Relaxed structures: HfN

In HfN, every Hf atom was replaced by Zr or Mo. Each began in the structure of HfN, and the atoms and the lattice relaxed within its symmetry.

HfN (P63/mmc), relaxed in LDA (VASP):
{"group": "P6_3/mmc", "cell": {"a": 3.1, "c": 5.349}, "sites": [["Hf", "2c", "1/3", "2/3", 0.25], ["N", "2a", 0, 0, 0]]}

HfN (P63/mmc), relaxed in PBE (CP2K):
{"group": "P6_3/mmc", "cell": {"a": 3.144, "c": 5.423}, "sites": [["Hf", "2c", "1/3", "2/3", 0.25], ["N", "2a", 0, 0, 0]]}

MoN (P63/mmc), relaxed in LDA (VASP):
{"group": "P6_3/mmc", "cell": {"a": 2.885, "c": 5.401}, "sites": [["Mo", "2c", "1/3", "2/3", 0.25], ["N", "2a", 0, 0, 0]]}
